Relaxed structures: Y2Si2O7

In Y2Si2O7, one Si atom in 8 was replaced by Ga, Ge or Sb. All runs used one cell of 44 atoms, in which the atoms and the lattice relaxed.

Y2Si2O7 (P21/c), relaxed in HSE06:
{"group": "P2_1/c", "cell": {"a": 4.709, "b": 10.829, "c": 5.592, "beta": 96.12}, "sites": [["O", "2a", 0, 0, 0], ["O", "4e", 0.1197, 0.2012, 0.2525], ["O", "4e", 0.2948, 0.5506, 0.1357], ["O", "4e", 0.3748, 0.6827, 0.5393], ["Si", "4e", 0.1393, 0.6117, 0.3557], ["Y", "4e", 0.3908, 0.1512, 0.5929]]}

Y2Si2O7 (P21/c), relaxed in r2SCAN+D3(BJ)-ATM:
{"group": "P2_1/c", "cell": {"a": 4.69, "b": 10.836, "c": 5.581, "beta": 96.07}, "sites": [["O", "2a", 0, 0, 0], ["O", "4e", 0.1173, 0.2023, 0.2511], ["O", "4e", 0.294, 0.5516, 0.1339], ["O", "4e", 0.3782, 0.6822, 0.5401], ["Si", "4e", 0.1408, 0.612, 0.3566], ["Y", "4e", 0.387, 0.1505, 0.5928]]}

Ga substituting for Si in Y2Si2O7 (P21/c), 1 in 8, spin-polarized, relaxed in HSE06:
44
Lattice="-4.1568 -0.0469 -5.5614 5.3509 -0.0281 -5.5738 -0.0213 -10.8862 -0.076" pbc="T T T"
Si 0.433 -1.275 -10.35
O 1.579 -2.265 -9.757
O 0.488 -7.712 -9.721
Si 1.619 -6.726 -9.112
O -0.455 -0.621 -9.138
Y -0.96 -9.326 -8.931
O -0.854 -3.518 -8.592
O 0.857 -5.54 -8.294
O 2.625 -7.531 -8.122
O 2.292 -10.462 -7.884
Y 2.718 -1.727 -7.889
Si 0.129 -4.28 -7.547
O 0.154 -8.557 -7.056
O 1.304 -3.327 -6.964
Ga 1.506 -9.765 -6.438
O 4.047 -4.915 -6.353
O -0.786 -4.907 -6.337
Y 3.603 -7.123 -6.105
Y -1.372 -7.026 -6.105
O -1.199 -2.066 -5.793
O 3.596 -1.993 -5.823
O -4.164 -10.925 -5.625
O 0.327 -10.847 -5.639
O -2.39 -8.943 -5.449
O 2.499 -8.832 -5.302
Y -2.408 -3.809 -5.073
Y 2.423 -3.818 -5.087
O -2.899 -6.012 -4.778
O 1.932 -5.989 -4.838
Si -0.186 -1.272 -4.789
O -0.15 -7.606 -4.301
O 1.04 -2.198 -4.239
Si 1.028 -6.677 -3.66
O -0.994 -0.667 -3.501
Y -1.457 -9.332 -3.407
O -1.463 -3.521 -3.055
O 0.289 -5.495 -2.796
O 2.002 -7.46 -2.617
Y 2.089 -1.675 -2.311
O 1.602 -10.365 -2.099
Si -0.45 -4.26 -2.028
O -0.412 -8.715 -1.487
O 0.705 -3.273 -1.446
Si 0.742 -9.685 -0.88

Ga substituting for Si in Y2Si2O7 (P21/c), 1 in 8, spin-polarized, relaxed in PBEsol:
44
Lattice="-4.1712 -0.0252 -5.5518 5.3254 0.0001 -5.5314 -0.0289 -10.8743 -0.0277" pbc="T T T"
O 1.147 -0.027 -11.072
Si 0.389 -1.245 -10.281
O 0.459 -7.657 -9.701
O 1.549 -2.223 -9.673
Si 1.602 -6.684 -9.069
O -0.497 -0.59 -9.06
Y -0.955 -9.263 -8.825
O -0.884 -3.461 -8.541
O 0.851 -5.469 -8.265
O 2.633 -7.462 -8.07
O 2.241 -10.355 -7.82
Y 2.637 -1.629 -7.793
Si 0.107 -4.228 -7.49
O 0.024 -8.525 -7.012
O 1.277 -3.262 -6.887
Ga 1.359 -9.605 -6.411
O -0.8 -4.881 -6.28
O 4.007 -4.87 -6.281
Y -1.317 -7.045 -6.099
Y 3.565 -7.072 -6.046
O -1.232 -2.073 -5.756
O 3.56 -1.99 -5.766
O 0.579 -0.173 -5.614
O -2.436 -8.905 -5.358
O 2.43 -8.764 -5.23
Y -2.429 -3.82 -5.017
Y 2.401 -3.808 -5.029
O -2.882 -6 -4.778
O 1.917 -5.97 -4.81
Si -0.186 -1.305 -4.756
O -0.161 -7.612 -4.246
O 0.983 -2.273 -4.124
Si 1.006 -6.652 -3.623
O -1.008 -0.61 -3.516
Y -1.493 -9.284 -3.349
O -1.492 -3.441 -3.01
O 0.253 -5.436 -2.811
O 1.965 -7.436 -2.565
Y 2.081 -1.655 -2.245
O 1.588 -10.346 -2.039
Si -0.469 -4.21 -1.997
O -0.437 -8.693 -1.434
O 0.702 -3.247 -1.386
Si 0.723 -9.668 -0.817

Ga substituting for Si in Y2Si2O7 (P21/c), 1 in 8, spin-polarized, relaxed in r2SCAN:
44
Lattice="-4.1556 -0.0493 -5.5625 5.3342 -0.0232 -5.5635 -0.0296 -10.9051 -0.0743" pbc="T T T"
O 1.159 -10.967 -11.181
O 1.556 -2.277 -9.756
O 0.486 -7.729 -9.718
Si 1.609 -6.736 -9.104
O -0.465 -0.641 -9.119
Y -0.942 -9.354 -8.908
O -0.877 -3.529 -8.59
O 0.844 -5.546 -8.293
O 2.619 -7.539 -8.115
O 2.246 -10.461 -7.883
Y 2.673 -1.717 -7.873
Si 0.113 -4.285 -7.547
O 0.16 -8.538 -7.061
O 1.282 -3.325 -6.963
Ga 1.471 -9.739 -6.433
O -0.79 -4.908 -6.326
O 4.029 -4.915 -6.335
Y 3.592 -7.133 -6.094
Y -1.349 -7.049 -6.119
O -1.213 -2.052 -5.797
O 3.572 -1.992 -5.818
O 0.32 -10.838 -5.588
O -2.396 -8.962 -5.443
O 2.495 -8.85 -5.284
Y -2.418 -3.828 -5.071
Y 2.401 -3.832 -5.081
O -2.893 -6.033 -4.783
O 1.914 -6.009 -4.841
Si -0.202 -1.27 -4.785
Si 4.569 -1.233 -4.783
O -0.155 -7.632 -4.29
O 1.022 -2.204 -4.248
Si 1.019 -6.695 -3.654
O -1.003 -0.686 -3.481
Y -1.447 -9.364 -3.41
O -1.477 -3.529 -3.054
O 0.275 -5.508 -2.797
O 1.998 -7.474 -2.614
Y 2.061 -1.67 -2.308
O 1.585 -10.378 -2.098
Si -0.46 -4.267 -2.029
O -0.417 -8.727 -1.483
O 0.695 -3.279 -1.451
Si 0.731 -9.701 -0.873

Ga substituting for Si in Y2Si2O7 (P21/c), 1 in 8, spin-polarized, relaxed in r2SCAN+D3(BJ)-ATM:
44
Lattice="-4.1469 -0.0509 -5.5504 5.3158 -0.0227 -5.5461 -0.032 -10.8892 -0.0756" pbc="T T T"
O 0.48 -7.719 -9.707
O 1.545 -2.28 -9.731
Si 1.596 -6.728 -9.087
O -0.467 -0.646 -9.091
Y -0.925 -9.343 -8.881
O -0.885 -3.525 -8.57
O 0.832 -5.542 -8.273
O 2.602 -7.537 -8.098
O 2.216 -10.45 -7.864
Y 2.653 -1.718 -7.848
Si 0.105 -4.279 -7.53
O 0.182 -8.498 -7.049
O 1.273 -3.321 -6.946
Ga 1.458 -9.728 -6.406
O -0.791 -4.898 -6.305
O 4.014 -4.908 -6.309
Y 3.575 -7.124 -6.083
Y -1.343 -7.036 -6.107
O -1.214 -2.04 -5.786
O 3.556 -1.99 -5.803
O -4.166 -10.93 -5.607
O 0.278 -10.783 -5.543
O -2.395 -8.945 -5.434
O 2.492 -8.846 -5.264
Y -2.414 -3.823 -5.061
Y 2.387 -3.83 -5.066
O -2.884 -6.022 -4.775
O 1.901 -6.006 -4.835
Si -0.208 -1.262 -4.769
Si 4.553 -1.233 -4.769
O -0.159 -7.63 -4.279
O 1.022 -2.193 -4.249
Si 1.014 -6.694 -3.644
O -0.999 -0.7 -3.451
Y -1.442 -9.364 -3.413
O -1.478 -3.53 -3.049
O 0.272 -5.509 -2.785
O 1.997 -7.467 -2.607
Y 2.045 -1.662 -2.304
O 1.581 -10.358 -2.099
Si -0.461 -4.264 -2.023
O -0.422 -8.715 -1.488
O 0.692 -3.273 -1.45
Si 0.728 -9.683 -0.875

Ge substituting for Si in Y2Si2O7 (P21/c), 1 in 8, relaxed in HSE06:
44
Lattice="-4.1429 -0.0044 -5.5647 5.3331 0.0062 -5.5773 -0.0122 -10.8382 0.0005" pbc="T T T"
O 1.189 0.001 -11.139
Si 0.439 -1.203 -10.339
O 0.481 -7.598 -9.759
O 1.593 -2.18 -9.741
Si 1.631 -6.64 -9.131
O -0.426 -0.544 -9.114
Y -0.927 -9.187 -8.866
O -0.842 -3.447 -8.571
O 0.889 -5.445 -8.309
O 2.645 -7.424 -8.13
Y 2.694 -1.669 -7.849
O 2.227 -10.329 -7.693
Si 0.143 -4.22 -7.537
O 0.102 -8.549 -7.023
O 1.306 -3.256 -6.939
Ge 1.334 -9.585 -6.391
O -0.751 -4.865 -6.325
O 4.029 -4.848 -6.342
Y -1.27 -7.034 -6.091
Y 3.586 -7.033 -6.096
O -1.161 -1.999 -5.776
O 3.576 -1.968 -5.793
O 0.507 -10.82 -5.485
O -2.41 -8.865 -5.348
O 2.414 -8.776 -5.313
Y -2.369 -3.781 -5.057
Y 2.405 -3.775 -5.053
O -2.85 -5.961 -4.776
O 1.921 -5.95 -4.816
Si -0.17 -1.243 -4.734
O -0.116 -7.593 -4.236
O 1.015 -2.194 -4.161
Si 1.033 -6.621 -3.616
O -1.028 -0.595 -3.501
Y -1.473 -9.219 -3.328
O -1.456 -3.456 -3.017
O 0.279 -5.427 -2.797
O 2.011 -7.395 -2.58
Y 2.107 -1.644 -2.272
O 1.606 -10.302 -2.022
Si -0.443 -4.208 -1.998
O -0.412 -8.669 -1.421
O 0.717 -3.24 -1.4
Si 0.737 -9.639 -0.802

Ge substituting for Si in Y2Si2O7 (P21/c), 1 in 8, relaxed in PBEsol:
44
Lattice="-4.1486 -0.0035 -5.5513 5.3172 0.005 -5.5467 -0.0099 -10.8374 0.0004" pbc="T T T"
Si 0.419 -1.213 -10.29
O 0.46 -7.613 -9.732
O 1.578 -2.196 -9.69
Si 1.615 -6.655 -9.095
O -0.453 -0.55 -9.06
Y -0.933 -9.198 -8.842
O -0.864 -3.435 -8.542
O 0.87 -5.45 -8.273
O 2.638 -7.441 -8.089
Y 2.667 -1.661 -7.804
O 2.216 -10.319 -7.687
Si 0.126 -4.211 -7.5
O 0.089 -8.526 -7.013
O 1.294 -3.24 -6.899
Ge 1.325 -9.568 -6.375
O -0.77 -4.857 -6.28
O 4.01 -4.84 -6.288
Y -1.274 -7.024 -6.077
Y 3.583 -7.024 -6.076
O -1.179 -2.011 -5.758
O 3.556 -1.977 -5.767
O 0.499 -10.821 -5.472
O 5.314 0.005 -5.545
O -2.407 -8.853 -5.328
O 2.413 -8.767 -5.287
Y -2.387 -3.789 -5.032
Y 2.388 -3.782 -5.021
O -2.851 -5.968 -4.781
O 1.926 -5.955 -4.814
Si -0.178 -1.255 -4.713
O -0.129 -7.604 -4.23
O 1.01 -2.213 -4.13
Si 1.033 -6.634 -3.61
O -1.034 -0.599 -3.472
Y -1.463 -9.227 -3.328
O -1.465 -3.439 -3.014
O 0.277 -5.429 -2.787
O 2.013 -7.408 -2.562
Y 2.093 -1.638 -2.249
O 1.612 -10.295 -2.028
Si -0.448 -4.198 -1.988
O -0.418 -8.652 -1.426
O 0.717 -3.226 -1.384
Si 0.738 -9.626 -0.803

Ge substituting for Si in Y2Si2O7 (P21/c), 1 in 8, relaxed in r2SCAN:
44
Lattice="-4.1446 -0.0029 -5.5687 5.3211 0.0056 -5.5707 -0.0098 -10.8684 0.0016" pbc="T T T"
Si 0.424 -1.207 -10.337
O 0.477 -7.623 -9.751
O 1.575 -2.191 -9.743
Si 1.625 -6.664 -9.123
O -0.438 -0.552 -9.106
Y -0.921 -9.218 -8.866
O -0.86 -3.462 -8.569
O 0.876 -5.465 -8.304
O 2.646 -7.444 -8.124
Y 2.668 -1.669 -7.842
O 2.21 -10.348 -7.701
Si 0.131 -4.231 -7.535
O 0.106 -8.561 -7.019
O 1.29 -3.259 -6.94
Ge 1.331 -9.605 -6.387
O -0.758 -4.87 -6.314
O 4.023 -4.852 -6.325
Y -1.266 -7.047 -6.091
Y 3.59 -7.046 -6.093
O -1.176 -1.998 -5.775
O 3.557 -1.965 -5.788
O 5.319 0.005 -5.569
O 0.499 -10.842 -5.481
O -2.401 -8.895 -5.348
O 2.42 -8.809 -5.31
Y -2.386 -3.796 -5.057
Y 2.388 -3.79 -5.047
O -2.857 -5.984 -4.787
O 1.919 -5.973 -4.822
Si -0.178 -1.248 -4.735
O -0.115 -7.618 -4.23
O 1.005 -2.206 -4.164
Si 1.035 -6.644 -3.615
O -1.027 -0.606 -3.492
Y -1.457 -9.251 -3.331
O -1.466 -3.468 -3.021
O 0.281 -5.444 -2.795
O 2.017 -7.412 -2.577
Y 2.091 -1.645 -2.267
O 1.606 -10.324 -2.025
Si -0.448 -4.218 -2.002
O -0.408 -8.688 -1.414
O 0.709 -3.246 -1.406
Si 0.74 -9.662 -0.799

Sb substituting for Si in Y2Si2O7 (P21/c), 1 in 8, spin-polarized, relaxed in HSE06:
44
Lattice="-4.1183 0.0091 -5.5928 5.3967 0.0447 -5.6762 -0.0407 -10.7965 0.0481" pbc="T T T"
Si 0.522 -1.134 -10.459
O 0.543 -7.527 -9.873
O 1.649 -2.151 -9.871
Si 1.708 -6.581 -9.245
O -0.357 -0.49 -9.226
Y -0.871 -9.085 -8.951
O -0.787 -3.401 -8.626
O 0.933 -5.424 -8.381
O 2.756 -7.35 -8.271
O 2.262 -10.23 -8.08
Y 2.715 -1.681 -7.946
Si 0.184 -4.21 -7.599
O 0.119 -8.502 -7.074
O 1.342 -3.251 -6.983
O 4.116 -4.794 -6.452
Sb 1.305 -9.822 -6.42
O -0.741 -4.826 -6.392
Y 3.627 -6.988 -6.217
Y -1.283 -6.99 -6.126
O 3.612 -1.898 -5.877
O -1.12 -1.876 -5.737
O -4.105 0.007 -5.596
O -2.414 -8.787 -5.361
O 2.491 -8.756 -5.409
Y -2.346 -3.743 -5.105
Y 2.485 -3.717 -5.114
O 0.137 -10.412 -4.909
O 1.989 -5.885 -4.875
O -2.867 -5.902 -4.801
Si -0.203 -1.198 -4.579
O -0.091 -7.482 -4.297
O 1.11 -2.08 -4.231
Si 1.079 -6.544 -3.679
Y -1.367 -9.223 -3.396
O -0.985 -0.757 -3.234
O -1.464 -3.477 -3.049
O 0.358 -5.354 -2.828
O 2.035 -7.345 -2.638
Y 2.147 -1.615 -2.282
O 1.644 -10.252 -1.978
Si -0.428 -4.184 -2.017
O -0.416 -8.65 -1.43
O 0.718 -3.185 -1.424
Si 0.729 -9.605 -0.779

Sb substituting for Si in Y2Si2O7 (P21/c), 1 in 8, spin-polarized, relaxed in PBEsol:
44
Lattice="-4.1207 0.0017 -5.5747 5.3805 0.0445 -5.6436 -0.0489 -10.7871 0.0396" pbc="T T T"
Si 0.498 -1.151 -10.414
O 0.523 -7.545 -9.843
O 1.625 -2.177 -9.82
Si 1.691 -6.596 -9.207
O -0.389 -0.511 -9.175
Y -0.867 -9.096 -8.915
O -0.81 -3.394 -8.598
O 0.915 -5.431 -8.339
O 2.747 -7.365 -8.227
O 2.206 -10.233 -8.112
Y 2.683 -1.679 -7.91
Si 0.166 -4.204 -7.564
O 0.119 -8.463 -7.056
O 1.328 -3.237 -6.945
Sb 1.304 -9.807 -6.399
O 4.089 -4.779 -6.405
O -0.762 -4.82 -6.349
Y 3.62 -6.972 -6.193
Y -1.287 -6.983 -6.11
O 3.585 -1.904 -5.862
O -1.147 -1.894 -5.717
O -4.103 -0.001 -5.578
O 2.487 -8.725 -5.372
O -2.421 -8.766 -5.336
Y -2.367 -3.756 -5.088
Y 2.466 -3.722 -5.085
O 0.091 -10.411 -4.906
O 1.986 -5.89 -4.873
O -2.868 -5.909 -4.801
Si -0.218 -1.218 -4.554
O -0.105 -7.498 -4.289
O 1.107 -2.098 -4.213
Si 1.073 -6.555 -3.671
Y -1.371 -9.225 -3.393
O -0.971 -0.758 -3.184
O -1.477 -3.462 -3.053
O 0.353 -5.351 -2.818
O 2.033 -7.354 -2.62
Y 2.13 -1.605 -2.266
O 1.652 -10.229 -1.986
Si -0.435 -4.169 -2.012
O -0.429 -8.631 -1.44
O 0.713 -3.163 -1.416
Si 0.726 -9.584 -0.783

Sb substituting for Si in Y2Si2O7 (P21/c), 1 in 8, spin-polarized, relaxed in r2SCAN:
44
Lattice="-4.1108 0.0047 -5.5962 5.3829 0.0456 -5.6767 -0.0466 -10.8207 0.044" pbc="T T T"
O 0.542 -7.553 -9.871
O 1.63 -2.167 -9.883
Si 1.701 -6.6 -9.245
O -0.369 -0.51 -9.233
Y -0.853 -9.119 -8.953
O -0.798 -3.415 -8.632
O 0.925 -5.44 -8.382
O 2.754 -7.363 -8.271
O 2.215 -10.244 -8.131
Y 2.688 -1.68 -7.956
Si 0.175 -4.221 -7.605
O 0.128 -8.516 -7.068
O 1.329 -3.255 -6.992
Sb 1.311 -9.853 -6.423
O -0.743 -4.833 -6.389
O 4.104 -4.793 -6.448
Y 3.624 -6.995 -6.217
Y -1.276 -7.006 -6.132
O 3.593 -1.897 -5.892
O -1.135 -1.876 -5.736
O -4.096 0.003 -5.6
O -2.41 -8.809 -5.361
O 2.494 -8.777 -5.409
Y -2.357 -3.762 -5.112
Y 2.469 -3.729 -5.116
O 0.124 -10.442 -4.917
O 1.98 -5.906 -4.881
Si 4.621 -1.147 -4.876
O -2.867 -5.927 -4.809
Si -0.209 -1.205 -4.58
O -0.091 -7.508 -4.293
O 1.102 -2.093 -4.243
Si 1.076 -6.564 -3.678
Y -1.36 -9.246 -3.398
O -0.968 -0.765 -3.216
O -1.475 -3.49 -3.056
O 0.355 -5.369 -2.827
O 2.036 -7.363 -2.639
Y 2.128 -1.612 -2.282
O 1.641 -10.263 -1.983
Si -0.434 -4.192 -2.023
O -0.417 -8.665 -1.428
O 0.707 -3.184 -1.435
Si 0.727 -9.623 -0.777

Sb substituting for Si in Y2Si2O7 (P21/c), 1 in 8, spin-polarized, relaxed in r2SCAN+D3(BJ)-ATM:
44
Lattice="-4.1001 0.0028 -5.5846 5.3668 0.0455 -5.6634 -0.0487 -10.8025 0.0418" pbc="T T T"
O 1.618 -2.171 -9.864
O 0.54 -7.547 -9.85
Si 1.696 -6.593 -9.224
O -0.374 -0.516 -9.212
Y -0.844 -9.11 -8.933
O -0.805 -3.413 -8.615
O 0.92 -5.434 -8.362
O 2.749 -7.352 -8.252
O 2.191 -10.224 -8.132
Y 2.67 -1.675 -7.942
Si 0.17 -4.214 -7.589
O 0.132 -8.501 -7.05
O 1.32 -3.245 -6.979
Sb 1.311 -9.841 -6.41
O -0.742 -4.824 -6.37
O 4.091 -4.783 -6.431
Y 3.617 -6.981 -6.203
Y -1.268 -6.995 -6.119
O 3.575 -1.892 -5.885
O -1.141 -1.871 -5.722
O -4.085 0 -5.589
O 2.493 -8.767 -5.398
O -2.402 -8.795 -5.347
Y -2.358 -3.76 -5.102
Y 2.456 -3.724 -5.106
O 0.12 -10.426 -4.91
O 1.973 -5.899 -4.877
Si 4.603 -1.147 -4.868
O -2.862 -5.921 -4.803
Si -0.213 -1.205 -4.568
O -0.09 -7.501 -4.282
O 1.096 -2.094 -4.236
Si 1.075 -6.555 -3.67
Y -1.354 -9.232 -3.391
O -0.959 -0.764 -3.199
O -1.478 -3.484 -3.052
O 0.354 -5.358 -2.822
O 2.037 -7.349 -2.632
Y 2.116 -1.607 -2.277
O 1.638 -10.241 -1.983
Si -0.436 -4.182 -2.021
O -0.414 -8.646 -1.426
O 0.701 -3.173 -1.433
Si 0.727 -9.605 -0.776
